HfZr7Si8 (Cm)

HfZr7Si8 was derived from HfSi (Pnma) by replacing 87.5% of the Hf by Zr in an ordered pattern.

How was it computed?
VASP relaxed the cell in r2SCAN, with PBE PAW potentials (Si, Zr_sv, Hf_pv), a 450 eV cutoff, Gaussian smearing of 0.1 eV. A copy was also relaxed with the machine-learned potential PET-MAD-S 1.6.

Computing times, on virtual CPUs of a shared Intel Xeon server
Method | k-points | One run
r2SCAN (VASP) | 5×5×5 | not given
r2SCAN (GPAW) | 5×5×5 | 8.8 min on 8 CPUs
MS-PBEl (VASP) | 5×5×5 | not given
PET-MAD-S 1.6 | n/a | under 1 s on 1 CPU
One run is the wall time to compute the 16-atom cell from scratch, at fixed geometry with those k-points, plus any analysis of its bands, orbitals and charges, which differs between methods.

The density of states is a broadened average over interpolated bands, and can be 20% or more from the value at the Fermi level itself.

Where are the atoms?
The crystal is monoclinic (Cm). Its primitive cell in POSCAR format:
HfZr7Si8
1.0
-0.003 3.7926 5.3021
-0.003 -3.7926 5.3021
6.9863 0 -0.004
Si Zr Hf
8 7 1
Direct
0.4434 0.1934 0.0416
0.9432 0.6932 0.0424
0.5557 0.8072 0.9566
0.0572 0.3057 0.9566
0.4432 0.6945 0.4585
0.9445 0.1931 0.4585
0.5557 0.3057 0.5433
0.0572 0.8072 0.5425
0.1877 0.9377 0.1757
0.6876 0.4376 0.1761
0.8126 0.0621 0.824
0.3121 0.5626 0.824
0.6871 0.9378 0.3246
0.1878 0.4371 0.3246
0.8126 0.5626 0.6757
0.3125 0.0625 0.6757

What does the calculation predict?
Property | r2SCAN | PET-MAD-S 1.6
Formation energy (eV/atom) | −0.967 | −0.978
Volume per atom (Å³) | 17.56 | 17.60
Bulk modulus (GPa) | n/a | 130
Density of states within 0.4 eV of E_F (states/eV per atom) | 0.29 | n/a

It has no band gap in r2SCAN, and the states at the Fermi level are mainly Zr d.

What is known of its stability?
At 0 K, PET-MAD-S 1.6 finds no imaginary vibration in a supercell of 64 atoms.